Relaxed structures: HfTiN2

In HfTiN2, every Hf atom was replaced by Zr or Nb. Each began in the structure of HfTiN2, and the atoms and the lattice relaxed within its symmetry.

HfTiN2 (P-6m2), relaxed in PBEsol (Quantum ESPRESSO):
{"group": "P-6m2", "cell": {"a": 3.03, "c": 5.224}, "sites": [["Hf", "1c", "1/3", "2/3", 0], ["N", "2g", 0, 0, 0.2599], ["Ti", "1f", "2/3", "1/3", 0.5]]}

HfTiN2 (P-6m2), relaxed in rSCAN (VASP):
{"group": "P-6m2", "cell": {"a": 3.041, "c": 5.254}, "sites": [["Hf", "1c", "1/3", "2/3", 0], ["N", "2g", 0, 0, 0.258], ["Ti", "1f", "2/3", "1/3", 0.5]]}

ZrTiN2 (P-6m2), relaxed in rSCAN (VASP):
{"group": "P-6m2", "cell": {"a": 3.063, "c": 5.296}, "sites": [["N", "2g", 0, 0, 0.2626], ["Ti", "1f", "2/3", "1/3", 0.5], ["Zr", "1c", "1/3", "2/3", 0]]}

NbTiN2 (P-6m2), relaxed in PBEsol (Quantum ESPRESSO):
{"group": "P-6m2", "cell": {"a": 2.936, "c": 5.296}, "sites": [["N", "2g", 0, 0, 0.2547], ["Nb", "1c", "1/3", "2/3", 0], ["Ti", "1f", "2/3", "1/3", 0.5]]}

NbTiN2 (P-6m2), relaxed in PBE (VASP):
{"group": "P-6m2", "cell": {"a": 2.976, "c": 5.378}, "sites": [["N", "2g", 0, 0, 0.2562], ["Nb", "1c", "1/3", "2/3", 0], ["Ti", "1f", "2/3", "1/3", 0.5]]}

NbTiN2 (P-6m2), relaxed in rSCAN (VASP):
{"group": "P-6m2", "cell": {"a": 2.949, "c": 5.344}, "sites": [["N", "2g", 0, 0, 0.2547], ["Nb", "1c", "1/3", "2/3", 0], ["Ti", "1f", "2/3", "1/3", 0.5]]}

NbTiN2 (P-6m2), held on the lattice of HfTiN2, relaxed in PBEsol (Quantum ESPRESSO):
{"group": "P-6m2", "cell": {"a": 3.03, "c": 5.224}, "sites": [["N", "2g", 0, 0, 0.2534], ["Nb", "1c", "1/3", "2/3", 0], ["Ti", "1f", "2/3", "1/3", 0.5]]}

NbTiN2 (P-6m2), held on the lattice of HfTiN2, relaxed in PBE (VASP):
{"group": "P-6m2", "cell": {"a": 3.059, "c": 5.278}, "sites": [["N", "2g", 0, 0, 0.2549], ["Nb", "1c", "1/3", "2/3", 0], ["Ti", "1f", "2/3", "1/3", 0.5]]}

NbTiN2 (P-6m2), held on the lattice of HfTiN2, relaxed in rSCAN (VASP):
{"group": "P-6m2", "cell": {"a": 3.041, "c": 5.254}, "sites": [["N", "2g", 0, 0, 0.2535], ["Nb", "1c", "1/3", "2/3", 0], ["Ti", "1f", "2/3", "1/3", 0.5]]}
